Relaxed structures: CoPS

A uniaxial stress strained CoPS along [100]. Positive strain is tensile. The atoms and the rest of the lattice relaxed, so that the only stress is the imposed one.

CoPS (Pmn21), relaxed in optB88-vdW (VASP):
{"group": "Pmn2_1", "cell": {"a": 3.398, "b": 4.469, "c": 5.433}, "sites": [["Co", "2a", 0, 0.2448, 0.9992], ["P", "2a", 0, 0.0475, 0.3765], ["S", "2a", 0, 0.4433, 0.6183]]}

CoPS (Pmn21), relaxed in MS-PBEl (VASP):
{"group": "Pmn2_1", "cell": {"a": 3.387, "b": 4.423, "c": 5.391}, "sites": [["Co", "2a", 0, 0.2475, 0.999], ["P", "2a", 0, 0.0481, 0.3785], ["S", "2a", 0, 0.4422, 0.6164]]}

CoPS (Pmn21), relaxed in revTPSS (VASP):
{"group": "Pmn2_1", "cell": {"a": 3.354, "b": 4.419, "c": 5.37}, "sites": [["Co", "2a", 0, 0.246, 0.9992], ["P", "2a", 0, 0.0468, 0.3759], ["S", "2a", 0, 0.4438, 0.6188]]}

CoPS (Pmn21), relaxed in B1WC (VASP):
{"group": "Pmn2_1", "cell": {"a": 3.338, "b": 4.372, "c": 5.324}, "sites": [["Co", "2a", 0, 0.2483, 0.9989], ["P", "2a", 0, 0.0472, 0.3772], ["S", "2a", 0, 0.4433, 0.6178]]}

CoPS (Pmn21), relaxed in LDA (CP2K):
{"group": "Pmn2_1", "cell": {"a": 3.333, "b": 4.353, "c": 5.311}, "sites": [["Co", "2a", 0, 0.2483, 0.9989], ["P", "2a", 0, 0.045, 0.3751], ["S", "2a", 0, 0.4471, 0.6199]]}

CoPS (Pmn21), -2% uniaxial strain along [100], relaxed in HSE06 (our DFT code):
{"group": "Pmn2_1", "cell": {"a": 3.3, "b": 4.451, "c": 5.383}, "sites": [["Co", "2a", 0, 0.2472, 0.9989], ["P", "2a", 0, 0.0503, 0.3781], ["S", "2a", 0, 0.4379, 0.6168]]}

CoPS (Pmn21), -2% uniaxial strain along [100], relaxed in PBEsol (our DFT code):
{"group": "Pmn2_1", "cell": {"a": 3.287, "b": 4.412, "c": 5.345}, "sites": [["Co", "2a", 0, 0.2474, 0.9989], ["P", "2a", 0, 0.0469, 0.3748], ["S", "2a", 0, 0.4438, 0.6203]]}

CoPS (Pmn21), -2% uniaxial strain along [100], relaxed in r2SCAN (our DFT code):
{"group": "Pmn2_1", "cell": {"a": 3.306, "b": 4.475, "c": 5.397}, "sites": [["Co", "2a", 0, 0.2445, 0.9989], ["P", "2a", 0, 0.0499, 0.3771], ["S", "2a", 0, 0.4395, 0.6179]]}

CoPS (Pmn21), -2% uniaxial strain along [100], relaxed in optB88-vdW (VASP):
{"group": "Pmn2_1", "cell": {"a": 3.33, "b": 4.506, "c": 5.441}, "sites": [["Co", "2a", 0, 0.2443, 0.9991], ["P", "2a", 0, 0.0494, 0.3762], ["S", "2a", 0, 0.4404, 0.6187]]}

CoPS (Pmn21), -2% uniaxial strain along [100], relaxed in MS-PBEl (VASP):
{"group": "Pmn2_1", "cell": {"a": 3.319, "b": 4.457, "c": 5.396}, "sites": [["Co", "2a", 0, 0.2471, 0.9989], ["P", "2a", 0, 0.05, 0.378], ["S", "2a", 0, 0.4396, 0.6169]]}

CoPS (Pmn21), -2% uniaxial strain along [100], relaxed in revTPSS (VASP):
{"group": "Pmn2_1", "cell": {"a": 3.287, "b": 4.459, "c": 5.377}, "sites": [["Co", "2a", 0, 0.2455, 0.9991], ["P", "2a", 0, 0.0489, 0.3755], ["S", "2a", 0, 0.4406, 0.6193]]}

CoPS (Pmn21), -2% uniaxial strain along [100], relaxed in LDA (CP2K):
{"group": "Pmn2_1", "cell": {"a": 3.266, "b": 4.392, "c": 5.319}, "sites": [["Co", "2a", 0, 0.2478, 0.9989], ["P", "2a", 0, 0.0471, 0.3748], ["S", "2a", 0, 0.4441, 0.6202]]}

CoPS (Pmn21), -1% uniaxial strain along [100], relaxed in HSE06 (our DFT code):
{"group": "Pmn2_1", "cell": {"a": 3.334, "b": 4.434, "c": 5.379}, "sites": [["Co", "2a", 0, 0.2474, 0.999], ["P", "2a", 0, 0.0494, 0.3784], ["S", "2a", 0, 0.4393, 0.6166]]}

CoPS (Pmn21), -1% uniaxial strain along [100], relaxed in PBEsol (our DFT code):
{"group": "Pmn2_1", "cell": {"a": 3.32, "b": 4.392, "c": 5.341}, "sites": [["Co", "2a", 0, 0.2477, 0.9989], ["P", "2a", 0, 0.0458, 0.375], ["S", "2a", 0, 0.4454, 0.62]]}

CoPS (Pmn21), -1% uniaxial strain along [100], relaxed in r2SCAN (our DFT code):
{"group": "Pmn2_1", "cell": {"a": 3.339, "b": 4.456, "c": 5.394}, "sites": [["Co", "2a", 0, 0.2448, 0.999], ["P", "2a", 0, 0.049, 0.3772], ["S", "2a", 0, 0.4409, 0.6177]]}

CoPS (Pmn21), -1% uniaxial strain along [100], relaxed in optB88-vdW (VASP):
{"group": "Pmn2_1", "cell": {"a": 3.364, "b": 4.487, "c": 5.437}, "sites": [["Co", "2a", 0, 0.2446, 0.9991], ["P", "2a", 0, 0.0485, 0.3763], ["S", "2a", 0, 0.4419, 0.6185]]}

CoPS (Pmn21), -1% uniaxial strain along [100], relaxed in MS-PBEl (VASP):
{"group": "Pmn2_1", "cell": {"a": 3.353, "b": 4.44, "c": 5.393}, "sites": [["Co", "2a", 0, 0.2473, 0.999], ["P", "2a", 0, 0.049, 0.3783], ["S", "2a", 0, 0.441, 0.6167]]}

CoPS (Pmn21), -1% uniaxial strain along [100], relaxed in revTPSS (VASP):
{"group": "Pmn2_1", "cell": {"a": 3.321, "b": 4.439, "c": 5.373}, "sites": [["Co", "2a", 0, 0.2458, 0.9991], ["P", "2a", 0, 0.0478, 0.3757], ["S", "2a", 0, 0.4422, 0.6191]]}

CoPS (Pmn21), -1% uniaxial strain along [100], relaxed in LDA (CP2K):
{"group": "Pmn2_1", "cell": {"a": 3.299, "b": 4.372, "c": 5.315}, "sites": [["Co", "2a", 0, 0.2481, 0.9989], ["P", "2a", 0, 0.046, 0.375], ["S", "2a", 0, 0.4457, 0.62]]}

CoPS (Pmn21), +1% uniaxial strain along [100], relaxed in HSE06 (our DFT code):
{"group": "Pmn2_1", "cell": {"a": 3.401, "b": 4.403, "c": 5.373}, "sites": [["Co", "2a", 0, 0.2477, 0.9991], ["P", "2a", 0, 0.0476, 0.3788], ["S", "2a", 0, 0.4419, 0.616]]}

CoPS (Pmn21), +1% uniaxial strain along [100], relaxed in PBEsol (our DFT code):
{"group": "Pmn2_1", "cell": {"a": 3.387, "b": 4.353, "c": 5.333}, "sites": [["Co", "2a", 0, 0.2481, 0.999], ["P", "2a", 0, 0.0437, 0.3753], ["S", "2a", 0, 0.4484, 0.6196]]}

CoPS (Pmn21), +1% uniaxial strain along [100], relaxed in r2SCAN (our DFT code):
{"group": "Pmn2_1", "cell": {"a": 3.407, "b": 4.423, "c": 5.387}, "sites": [["Co", "2a", 0, 0.2451, 0.9991], ["P", "2a", 0, 0.0473, 0.3776], ["S", "2a", 0, 0.4435, 0.6172]]}

CoPS (Pmn21), +1% uniaxial strain along [100], relaxed in optB88-vdW (VASP):
{"group": "Pmn2_1", "cell": {"a": 3.432, "b": 4.451, "c": 5.429}, "sites": [["Co", "2a", 0, 0.2449, 0.9992], ["P", "2a", 0, 0.0467, 0.3766], ["S", "2a", 0, 0.4446, 0.6181]]}

CoPS (Pmn21), +1% uniaxial strain along [100], relaxed in MS-PBEl (VASP):
{"group": "Pmn2_1", "cell": {"a": 3.421, "b": 4.407, "c": 5.388}, "sites": [["Co", "2a", 0, 0.2479, 0.9991], ["P", "2a", 0, 0.0472, 0.3786], ["S", "2a", 0, 0.4432, 0.6162]]}

CoPS (Pmn21), +1% uniaxial strain along [100], relaxed in revTPSS (VASP):
{"group": "Pmn2_1", "cell": {"a": 3.388, "b": 4.401, "c": 5.366}, "sites": [["Co", "2a", 0, 0.2462, 0.9992], ["P", "2a", 0, 0.0458, 0.3761], ["S", "2a", 0, 0.4452, 0.6186]]}

CoPS (Pmn21), +1% uniaxial strain along [100], relaxed in LDA (CP2K):
{"group": "Pmn2_1", "cell": {"a": 3.366, "b": 4.335, "c": 5.307}, "sites": [["Co", "2a", 0, 0.2485, 0.999], ["P", "2a", 0, 0.0441, 0.3753], ["S", "2a", 0, 0.4485, 0.6197]]}

CoPS (Pmn21), +2% uniaxial strain along [100], relaxed in HSE06 (our DFT code):
{"group": "Pmn2_1", "cell": {"a": 3.435, "b": 4.388, "c": 5.371}, "sites": [["Co", "2a", 0, 0.2478, 0.9991], ["P", "2a", 0, 0.0469, 0.379], ["S", "2a", 0, 0.4431, 0.6158]]}

CoPS (Pmn21), +2% uniaxial strain along [100], relaxed in PBEsol (our DFT code):
{"group": "Pmn2_1", "cell": {"a": 3.421, "b": 4.335, "c": 5.329}, "sites": [["Co", "2a", 0, 0.2482, 0.999], ["P", "2a", 0, 0.0428, 0.3754], ["S", "2a", 0, 0.4497, 0.6195]]}

CoPS (Pmn21), +2% uniaxial strain along [100], relaxed in r2SCAN (our DFT code):
{"group": "Pmn2_1", "cell": {"a": 3.441, "b": 4.408, "c": 5.383}, "sites": [["Co", "2a", 0, 0.2452, 0.9992], ["P", "2a", 0, 0.0465, 0.3777], ["S", "2a", 0, 0.4447, 0.617]]}

CoPS (Pmn21), +2% uniaxial strain along [100], relaxed in optB88-vdW (VASP):
{"group": "Pmn2_1", "cell": {"a": 3.466, "b": 4.435, "c": 5.426}, "sites": [["Co", "2a", 0, 0.2451, 0.9993], ["P", "2a", 0, 0.0459, 0.3767], ["S", "2a", 0, 0.4458, 0.6179]]}

CoPS (Pmn21), +2% uniaxial strain along [100], relaxed in MS-PBEl (VASP):
{"group": "Pmn2_1", "cell": {"a": 3.455, "b": 4.393, "c": 5.386}, "sites": [["Co", "2a", 0, 0.2479, 0.9991], ["P", "2a", 0, 0.0464, 0.3789], ["S", "2a", 0, 0.4443, 0.616]]}

CoPS (Pmn21), +2% uniaxial strain along [100], relaxed in revTPSS (VASP):
{"group": "Pmn2_1", "cell": {"a": 3.421, "b": 4.383, "c": 5.363}, "sites": [["Co", "2a", 0, 0.2463, 0.9992], ["P", "2a", 0, 0.0449, 0.3763], ["S", "2a", 0, 0.4466, 0.6184]]}

CoPS (Pmn21), +2% uniaxial strain along [100], relaxed in B1WC (VASP):
{"group": "Pmn2_1", "cell": {"a": 3.405, "b": 4.338, "c": 5.318}, "sites": [["Co", "2a", 0, 0.2485, 0.999], ["P", "2a", 0, 0.0454, 0.3775], ["S", "2a", 0, 0.4459, 0.6174]]}

CoPS (Pmn21), +2% uniaxial strain along [100], relaxed in LDA (CP2K):
{"group": "Pmn2_1", "cell": {"a": 3.399, "b": 4.318, "c": 5.303}, "sites": [["Co", "2a", 0, 0.2486, 0.999], ["P", "2a", 0, 0.0431, 0.3754], ["S", "2a", 0, 0.4498, 0.6195]]}

CoPS (Pmn21), +2% uniaxial strain along [100], other dimensions held, relaxed in HSE06 (our DFT code):
{"group": "Pmn2_1", "cell": {"a": 3.435, "b": 4.418, "c": 5.376}, "sites": [["Co", "2a", 0, 0.2474, 0.9991], ["P", "2a", 0, 0.0472, 0.3793], ["S", "2a", 0, 0.4423, 0.6155]]}

CoPS (Pmn21), +2% uniaxial strain along [100], other dimensions held, relaxed in PBEsol (our DFT code):
{"group": "Pmn2_1", "cell": {"a": 3.421, "b": 4.372, "c": 5.337}, "sites": [["Co", "2a", 0, 0.2478, 0.999], ["P", "2a", 0, 0.0431, 0.3757], ["S", "2a", 0, 0.449, 0.6191]]}

CoPS (Pmn21), +2% uniaxial strain along [100], other dimensions held, relaxed in r2SCAN (our DFT code):
{"group": "Pmn2_1", "cell": {"a": 3.441, "b": 4.44, "c": 5.39}, "sites": [["Co", "2a", 0, 0.2448, 0.9992], ["P", "2a", 0, 0.0469, 0.378], ["S", "2a", 0, 0.4439, 0.6167]]}

CoPS (Pmn21), +2% uniaxial strain along [100], other dimensions held, relaxed in optB88-vdW (VASP):
{"group": "Pmn2_1", "cell": {"a": 3.466, "b": 4.469, "c": 5.433}, "sites": [["Co", "2a", 0, 0.2446, 0.9993], ["P", "2a", 0, 0.0461, 0.377], ["S", "2a", 0, 0.4451, 0.6176]]}

CoPS (Pmn21), +2% uniaxial strain along [100], other dimensions held, relaxed in MS-PBEl (VASP):
{"group": "Pmn2_1", "cell": {"a": 3.455, "b": 4.423, "c": 5.39}, "sites": [["Co", "2a", 0, 0.2472, 0.9991], ["P", "2a", 0, 0.0469, 0.3792], ["S", "2a", 0, 0.4437, 0.6157]]}

CoPS (Pmn21), +2% uniaxial strain along [100], other dimensions held, relaxed in revTPSS (VASP):
{"group": "Pmn2_1", "cell": {"a": 3.421, "b": 4.42, "c": 5.37}, "sites": [["Co", "2a", 0, 0.2458, 0.9993], ["P", "2a", 0, 0.0452, 0.3766], ["S", "2a", 0, 0.4458, 0.618]]}

CoPS (Pmn21), +2% uniaxial strain along [100], other dimensions held, relaxed in LDA (CP2K):
{"group": "Pmn2_1", "cell": {"a": 3.399, "b": 4.353, "c": 5.31}, "sites": [["Co", "2a", 0, 0.2483, 0.999], ["P", "2a", 0, 0.0434, 0.3757], ["S", "2a", 0, 0.4492, 0.6192]]}
